Relaxed structures: Ca2Zn3Ga4Sn

In Ca2Zn3Ga4Sn, one Zn atom in 9 (8-fold site) was replaced by Ni, Cd or In. All runs used one cell of 30 atoms, in which the atoms and the lattice relaxed.

Ca2Zn3Ga4Sn (C222), relaxed in r2SCAN:
{"group": "C222", "cell": {"a": 5.953, "b": 5.977, "c": 11.215}, "sites": [["Ca", "4k", 0.25, 0.25, 0.7349], ["Ga", "2c", 0, 0.5, 0.5], ["Ga", "2d", 0, 0, 0.5], ["Ga", "4k", 0.25, 0.25, 0.1517], ["Sn", "2b", 0, 0.5, 0], ["Zn", "2a", 0, 0, 0], ["Zn", "4k", 0.25, 0.25, 0.3688]]}

Ca2Zn3Ga4Sn (C222), relaxed in PBEsol:
{"group": "C222", "cell": {"a": 5.913, "b": 5.936, "c": 11.17}, "sites": [["Ca", "4k", 0.25, 0.25, 0.7355], ["Ga", "2c", 0, 0.5, 0.5], ["Ga", "2d", 0, 0, 0.5], ["Ga", "4k", 0.25, 0.25, 0.1525], ["Sn", "2b", 0, 0.5, 0], ["Zn", "2a", 0, 0, 0], ["Zn", "4k", 0.25, 0.25, 0.3688]]}

Ca2Zn3Ga4Sn (C222), relaxed in HSE06:
{"group": "C222", "cell": {"a": 5.996, "b": 6.025, "c": 11.353}, "sites": [["Ca", "4k", 0.25, 0.25, 0.735], ["Ga", "2c", 0, 0.5, 0.5], ["Ga", "2d", 0, 0, 0.5], ["Ga", "4k", 0.25, 0.25, 0.1507], ["Sn", "2b", 0, 0.5, 0], ["Zn", "2a", 0, 0, 0], ["Zn", "4k", 0.25, 0.25, 0.3677]]}

Ca2Zn3Ga4Sn (C222), relaxed in HISS:
{"group": "C222", "cell": {"a": 5.967, "b": 5.994, "c": 11.303}, "sites": [["Ca", "4k", 0.25, 0.25, 0.7345], ["Ga", "2c", 0, 0.5, 0.5], ["Ga", "2d", 0, 0, 0.5], ["Ga", "4k", 0.25, 0.25, 0.1501], ["Sn", "2b", 0, 0.5, 0], ["Zn", "2a", 0, 0, 0], ["Zn", "4k", 0.25, 0.25, 0.3674]]}

Ni substituting for Zn (8-fold site) in Ca2Zn3Ga4Sn (C222), 1 in 9, relaxed in r2SCAN:
{"group": "C222", "cell": {"a": 5.91, "b": 17.653, "c": 11.258}, "sites": [["Ca", "4k", 0.25, 0.25, 0.7406], ["Ca", "8l", 0.242, 0.4152, 0.2636], ["Ga", "2c", 0, 0.5, 0.5], ["Ga", "2d", 0, 0, 0.5], ["Ga", "4h", 0, 0.167, 0.5], ["Ga", "4h", 0, 0.333, 0.5], ["Ga", "4k", 0.25, 0.25, 0.1481], ["Ga", "8l", 0.2282, 0.0745, 0.8493], ["Ni", "2a", 0, 0, 0], ["Sn", "2b", 0, 0.5, 0], ["Sn", "4g", 0, 0.1619, 0], ["Zn", "4g", 0, 0.3339, 0], ["Zn", "4k", 0.25, 0.25, 0.366], ["Zn", "8l", 0.2485, 0.0836, 0.6333]]}

Ni substituting for Zn (8-fold site) in Ca2Zn3Ga4Sn (C222), 1 in 9, relaxed in PBEsol:
{"group": "C222", "cell": {"a": 5.864, "b": 17.514, "c": 11.221}, "sites": [["Ca", "4k", 0.25, 0.25, 0.7415], ["Ca", "8l", 0.2413, 0.4151, 0.2631], ["Ga", "2c", 0, 0.5, 0.5], ["Ga", "2d", 0, 0, 0.5], ["Ga", "4h", 0, 0.167, 0.5], ["Ga", "4h", 0, 0.3331, 0.5], ["Ga", "4k", 0.25, 0.25, 0.1489], ["Ga", "8l", 0.2273, 0.0742, 0.8484], ["Ni", "2a", 0, 0, 0], ["Sn", "2b", 0, 0.5, 0], ["Sn", "4g", 0, 0.1618, 0], ["Zn", "4g", 0, 0.334, 0], ["Zn", "4k", 0.25, 0.25, 0.3658], ["Zn", "8l", 0.2485, 0.0836, 0.6337]]}

Ni substituting for Zn (8-fold site) in Ca2Zn3Ga4Sn (C222), 1 in 9, relaxed in HSE06:
{"group": "C222", "cell": {"a": 5.949, "b": 17.748, "c": 11.406}, "sites": [["Ca", "4k", 0.25, 0.25, 0.7407], ["Ca", "8l", 0.2401, 0.4149, 0.2632], ["Ga", "2c", 0, 0.5, 0.5], ["Ga", "2d", 0, 0, 0.5], ["Ga", "4h", 0, 0.1664, 0.5], ["Ga", "4h", 0, 0.3336, 0.5], ["Ga", "4k", 0.25, 0.25, 0.1474], ["Ga", "8l", 0.2233, 0.073, 0.851], ["Ni", "2a", 0, 0, 0], ["Sn", "2b", 0, 0.5, 0], ["Sn", "4g", 0, 0.1622, 0], ["Zn", "4g", 0, 0.3341, 0], ["Zn", "4k", 0.25, 0.25, 0.3654], ["Zn", "8l", 0.2476, 0.0833, 0.6353]]}

Ni substituting for Zn (8-fold site) in Ca2Zn3Ga4Sn (C222), 1 in 9, relaxed in HISS:
{"group": "C222", "cell": {"a": 5.921, "b": 17.678, "c": 11.349}, "sites": [["Ca", "4k", 0.25, 0.25, 0.7399], ["Ca", "8l", 0.2405, 0.415, 0.2634], ["Ga", "2c", 0, 0.5, 0.5], ["Ga", "2d", 0, 0, 0.5], ["Ga", "4h", 0, 0.1662, 0.5], ["Ga", "4h", 0, 0.3338, 0.5], ["Ga", "4k", 0.25, 0.25, 0.1471], ["Ga", "8l", 0.2237, 0.0732, 0.8518], ["Ni", "2a", 0, 0, 0], ["Sn", "2b", 0, 0.5, 0], ["Sn", "4g", 0, 0.1623, 0], ["Zn", "4g", 0, 0.3338, 0], ["Zn", "4k", 0.25, 0.25, 0.3657], ["Zn", "8l", 0.2476, 0.0831, 0.6356]]}

Cd substituting for Zn (8-fold site) in Ca2Zn3Ga4Sn (C222), 1 in 9, relaxed in r2SCAN:
{"group": "C222", "cell": {"a": 6.018, "b": 17.997, "c": 11.235}, "sites": [["Ca", "4k", 0.25, 0.25, 0.7315], ["Ca", "8l", 0.2469, 0.083, 0.2677], ["Cd", "2a", 0, 0, 0], ["Ga", "2c", 0, 0.5, 0.5], ["Ga", "2d", 0, 0, 0.5], ["Ga", "4h", 0, 0.167, 0.5], ["Ga", "4h", 0, 0.3329, 0.5], ["Ga", "4k", 0.25, 0.25, 0.1529], ["Ga", "8l", 0.2379, 0.4123, 0.8458], ["Sn", "2b", 0, 0.5, 0], ["Sn", "4g", 0, 0.1688, 0], ["Zn", "4g", 0, 0.3327, 0], ["Zn", "4k", 0.25, 0.25, 0.3696], ["Zn", "8l", 0.2493, 0.4165, 0.6293]]}

Cd substituting for Zn (8-fold site) in Ca2Zn3Ga4Sn (C222), 1 in 9, relaxed in PBEsol:
{"group": "C222", "cell": {"a": 5.978, "b": 17.858, "c": 11.185}, "sites": [["Ca", "4k", 0.25, 0.25, 0.7317], ["Ca", "8l", 0.2466, 0.0829, 0.267], ["Cd", "2a", 0, 0, 0], ["Ga", "2c", 0, 0.5, 0.5], ["Ga", "2d", 0, 0, 0.5], ["Ga", "4h", 0, 0.1669, 0.5], ["Ga", "4h", 0, 0.3331, 0.5], ["Ga", "4k", 0.25, 0.25, 0.154], ["Ga", "8l", 0.2377, 0.4122, 0.8451], ["Sn", "2b", 0, 0.5, 0], ["Sn", "4g", 0, 0.1688, 0], ["Zn", "4g", 0, 0.3327, 0], ["Zn", "4k", 0.25, 0.25, 0.3698], ["Zn", "8l", 0.2495, 0.4166, 0.6293]]}

Cd substituting for Zn (8-fold site) in Ca2Zn3Ga4Sn (C222), 1 in 9, relaxed in HSE06:
{"group": "C222", "cell": {"a": 6.073, "b": 18.103, "c": 11.372}, "sites": [["Ca", "4k", 0.25, 0.25, 0.7316], ["Ca", "8l", 0.2472, 0.083, 0.2675], ["Cd", "2a", 0, 0, 0], ["Ga", "2c", 0, 0.5, 0.5], ["Ga", "2d", 0, 0, 0.5], ["Ga", "4h", 0, 0.167, 0.5], ["Ga", "4h", 0, 0.3329, 0.5], ["Ga", "4k", 0.25, 0.25, 0.1517], ["Ga", "8l", 0.2387, 0.4125, 0.847], ["Sn", "2b", 0, 0.5, 0], ["Sn", "4g", 0, 0.1686, 0], ["Zn", "4g", 0, 0.3328, 0], ["Zn", "4k", 0.25, 0.25, 0.3683], ["Zn", "8l", 0.2494, 0.4165, 0.6304]]}

Cd substituting for Zn (8-fold site) in Ca2Zn3Ga4Sn (C222), 1 in 9, relaxed in HISS:
{"group": "C222", "cell": {"a": 6.039, "b": 18.018, "c": 11.326}, "sites": [["Ca", "4k", 0.25, 0.25, 0.7315], ["Ca", "8l", 0.2471, 0.083, 0.2678], ["Cd", "2a", 0, 0, 0], ["Ga", "2c", 0, 0.5, 0.5], ["Ga", "2d", 0, 0, 0.5], ["Ga", "4h", 0, 0.1671, 0.5], ["Ga", "4h", 0, 0.3328, 0.5], ["Ga", "4k", 0.25, 0.25, 0.1508], ["Ga", "8l", 0.2386, 0.4126, 0.8476], ["Sn", "2b", 0, 0.5, 0], ["Sn", "4g", 0, 0.1685, 0], ["Zn", "4g", 0, 0.3329, 0], ["Zn", "4k", 0.25, 0.25, 0.3677], ["Zn", "8l", 0.2493, 0.4164, 0.6308]]}

In substituting for Zn (8-fold site) in Ca2Zn3Ga4Sn (C222), 1 in 9, relaxed in r2SCAN:
{"group": "C222", "cell": {"a": 6.08, "b": 18.083, "c": 11.172}, "sites": [["Ca", "4k", 0.25, 0.25, 0.73], ["Ca", "8l", 0.2473, 0.0832, 0.2688], ["Ga", "2c", 0, 0.5, 0.5], ["Ga", "2d", 0, 0, 0.5], ["Ga", "4h", 0, 0.1669, 0.5], ["Ga", "4h", 0, 0.3334, 0.5], ["Ga", "4k", 0.25, 0.25, 0.1541], ["Ga", "8l", 0.236, 0.4108, 0.8461], ["In", "2a", 0, 0, 0], ["Sn", "2b", 0, 0.5, 0], ["Sn", "4g", 0, 0.1709, 0], ["Zn", "4g", 0, 0.3326, 0], ["Zn", "4k", 0.25, 0.25, 0.3711], ["Zn", "8l", 0.25, 0.4167, 0.6286]]}

In substituting for Zn (8-fold site) in Ca2Zn3Ga4Sn (C222), 1 in 9, relaxed in PBEsol:
{"group": "C222", "cell": {"a": 6.038, "b": 17.962, "c": 11.127}, "sites": [["Ca", "4k", 0.25, 0.25, 0.7299], ["Ca", "8l", 0.2466, 0.083, 0.2679], ["Ga", "2c", 0, 0.5, 0.5], ["Ga", "2d", 0, 0, 0.5], ["Ga", "4h", 0, 0.1667, 0.5], ["Ga", "4h", 0, 0.3337, 0.5], ["Ga", "4k", 0.25, 0.25, 0.1554], ["Ga", "8l", 0.2348, 0.4103, 0.8452], ["In", "2a", 0, 0, 0], ["Sn", "2b", 0, 0.5, 0], ["Sn", "4g", 0, 0.171, 0], ["Zn", "4g", 0, 0.3325, 0], ["Zn", "4k", 0.25, 0.25, 0.3717], ["Zn", "8l", 0.2499, 0.0831, 0.6287]]}

In substituting for Zn (8-fold site) in Ca2Zn3Ga4Sn (C222), 1 in 9, relaxed in HSE06:
{"group": "C222", "cell": {"a": 6.122, "b": 18.219, "c": 11.314}, "sites": [["Ca", "4k", 0.25, 0.25, 0.7302], ["Ca", "8l", 0.2475, 0.0832, 0.2686], ["Ga", "2c", 0, 0.5, 0.5], ["Ga", "2d", 0, 0, 0.5], ["Ga", "4h", 0, 0.1669, 0.5], ["Ga", "4h", 0, 0.3335, 0.5], ["Ga", "4k", 0.25, 0.25, 0.1529], ["Ga", "8l", 0.237, 0.4112, 0.8473], ["In", "2a", 0, 0, 0], ["Sn", "2b", 0, 0.5, 0], ["Sn", "4g", 0, 0.1707, 0], ["Zn", "4g", 0, 0.3327, 0], ["Zn", "4k", 0.25, 0.25, 0.3697], ["Zn", "8l", 0.25, 0.0833, 0.6299]]}

In substituting for Zn (8-fold site) in Ca2Zn3Ga4Sn (C222), 1 in 9, relaxed in HISS:
{"group": "C222", "cell": {"a": 6.092, "b": 18.132, "c": 11.265}, "sites": [["Ca", "4k", 0.25, 0.25, 0.7299], ["Ca", "8l", 0.2478, 0.0832, 0.2692], ["Ga", "2c", 0, 0.5, 0.5], ["Ga", "2d", 0, 0, 0.5], ["Ga", "4h", 0, 0.1669, 0.5], ["Ga", "4h", 0, 0.3334, 0.5], ["Ga", "4k", 0.25, 0.25, 0.1523], ["Ga", "8l", 0.2375, 0.4114, 0.8479], ["In", "2a", 0, 0, 0], ["Sn", "2b", 0, 0.5, 0], ["Sn", "4g", 0, 0.1708, 0], ["Zn", "4g", 0, 0.3328, 0], ["Zn", "4k", 0.25, 0.25, 0.3693], ["Zn", "8l", 0.2499, 0.4167, 0.6303]]}
